Relaxed structures: Y2Fe3Si

Films of Y2Fe3Si with (10-10) faces were cut to different thicknesses. Each has the bulk's composition, and bare surfaces. Indices refer to the conventional cell of the ordered crystal (P63/mmc). The in-plane lattice was held at the bulk's, and all atoms relaxed.

The (10-10) surface of Y2Fe3Si (P63/mmc), 4.4 Å film, spin-polarized, relaxed in PBEsol:
12
Lattice="5.0955 0 0 0 8.1447 0 0 0 15.9839" pbc="T T F"
Y 0 0.213 6.355
Y 0 3.859 6.355
Fe 2.548 2.036 6.465
Fe 1.172 6.109 7.764
Fe 3.924 6.109 7.764
Si 2.548 0 7.992
Si 2.548 4.072 7.992
Fe 1.172 2.036 8.22
Fe 3.924 2.036 8.22
Fe 2.548 6.109 9.519
Y 0 4.286 9.629
Y 0 7.931 9.629

The (10-10) surface of Y2Fe3Si (P63/mmc), 4.4 Å film, spin-polarized, relaxed in r2SCAN:
12
Lattice="5.2168 0 0 0 8.5807 0 0 0 15.9839" pbc="T T F"
Y 0 0.279 6.376
Fe 2.608 2.145 6.446
Y 0 4.012 6.376
Fe 1.225 6.436 7.716
Fe 3.992 6.436 7.716
Si 2.608 0 7.992
Si 2.608 4.29 7.992
Fe 1.225 2.145 8.268
Fe 3.992 2.145 8.268
Fe 2.608 6.436 9.538
Y 0 4.569 9.608
Y 0 8.302 9.608

The (10-10) surface of Y2Fe3Si (P63/mmc), 8.8 Å film, spin-polarized, relaxed in PBEsol:
24
Lattice="5.0955 0 0 0 8.1447 0 0 0 20.3968" pbc="T T F"
Y 0 0.33 6.358
Y 0 3.742 6.358
Fe 2.548 2.036 6.687
Fe 1.265 6.109 7.487
Fe 3.831 6.109 7.487
Si 2.548 4.075 7.935
Si 2.548 8.142 7.935
Fe 1.19 2.036 8.592
Fe 3.906 2.036 8.592
Y 0 4.579 9.478
Fe 2.548 6.109 9.537
Y 0 7.638 9.478
Y 2.548 0.506 10.919
Fe 0 2.036 10.859
Y 2.548 3.566 10.919
Fe 1.358 6.109 11.805
Fe 3.738 6.109 11.805
Si 0 0.002 12.462
Si 0 4.07 12.462
Fe 1.283 2.036 12.91
Fe 3.812 2.036 12.91
Fe 0 6.109 13.71
Y 2.548 4.402 14.039
Y 2.548 7.815 14.039

The (10-10) surface of Y2Fe3Si (P63/mmc), 8.8 Å film, spin-polarized, relaxed in r2SCAN (doubtful):
24
Lattice="5.2168 0 0 0 8.5807 0 0 0 20.3968" pbc="T T F"
Y 0 0.387 6.316
Y 0 3.903 6.316
Fe 2.608 2.145 6.634
Fe 1.306 6.436 7.345
Fe 3.91 6.436 7.345
Si 2.608 4.327 7.92
Si 2.608 8.544 7.92
Fe 1.253 2.145 8.569
Fe 3.964 2.145 8.569
Y 0 4.81 9.45
Fe 2.608 6.436 9.522
Y 0 8.061 9.45
Y 2.608 0.52 10.946
Fe 0 2.145 10.875
Y 2.608 3.771 10.946
Fe 1.355 6.436 11.828
Fe 3.861 6.436 11.828
Si 0 0.037 12.477
Si 0 4.253 12.477
Fe 1.302 2.145 13.052
Fe 3.915 2.145 13.052
Fe 0 6.436 13.763
Y 2.608 4.677 14.081
Y 2.608 8.194 14.081

The (10-10) surface of Y2Fe3Si (P63/mmc), 13.2 Å film, spin-polarized, relaxed in PBEsol:
36
Lattice="5.0955 0 0 0 8.1447 0 0 0 24.8097" pbc="T T F"
Y 0 0.332 6.354
Y 0 3.74 6.354
Fe 2.548 2.036 6.708
Fe 1.257 6.109 7.462
Fe 3.838 6.109 7.462
Si 2.548 4.084 7.938
Si 2.548 8.133 7.938
Fe 1.201 2.036 8.62
Fe 3.895 2.036 8.62
Y 0 4.566 9.467
Fe 2.548 6.109 9.537
Y 0 7.651 9.467
Y 2.548 0.536 10.92
Fe 0 2.036 10.916
Y 2.548 3.536 10.92
Fe 1.299 6.109 11.693
Fe 3.796 6.109 11.693
Si 0 0 12.405
Si 0 4.072 12.405
Fe 1.299 2.036 13.117
Fe 3.796 2.036 13.117
Y 2.548 4.608 13.89
Fe 0 6.109 13.893
Y 2.548 7.609 13.89
Y 0 0.494 15.343
Fe 2.548 2.036 15.273
Y 0 3.579 15.343
Fe 1.201 6.109 16.19
Fe 3.895 6.109 16.19
Si 2.548 0.011 16.872
Si 2.548 4.061 16.872
Fe 1.257 2.036 17.348
Fe 3.838 2.036 17.348
Fe 2.548 6.109 18.102
Y 0 4.405 18.456
Y 0 7.812 18.456

The (10-10) surface of Y2Fe3Si (P63/mmc), 13.2 Å film, spin-polarized, relaxed in r2SCAN (doubtful):
36
Lattice="5.2168 0 0 0 8.5807 0 0 0 24.8097" pbc="T T F"
Y 0 0.391 6.262
Y 0 3.9 6.262
Fe 2.608 2.145 6.6
Fe 1.309 6.436 7.287
Fe 3.908 6.436 7.287
Si 2.608 4.326 7.865
Si 2.608 8.545 7.865
Fe 1.247 2.145 8.536
Fe 3.97 2.145 8.536
Y 0 4.803 9.39
Y 0 8.068 9.39
Fe 2.608 6.436 9.455
Y 2.608 0.548 10.894
Fe 0 2.145 10.854
Y 2.608 3.742 10.894
Fe 1.313 6.436 11.678
Fe 3.904 6.436 11.678
Si 0 0 12.405
Si 0 4.29 12.405
Fe 1.313 2.145 13.132
Fe 3.904 2.145 13.132
Y 2.608 4.838 13.915
Y 2.608 8.033 13.915
Fe 0 6.436 13.956
Y 0 0.513 15.42
Fe 2.608 2.145 15.355
Y 0 3.777 15.42
Fe 1.247 6.436 16.274
Fe 3.97 6.436 16.274
Si 2.608 0.035 16.944
Si 2.608 4.255 16.944
Fe 1.309 2.145 17.523
Fe 3.908 2.145 17.523
Fe 2.608 6.436 18.21
Y 0 4.681 18.548
Y 0 8.19 18.548
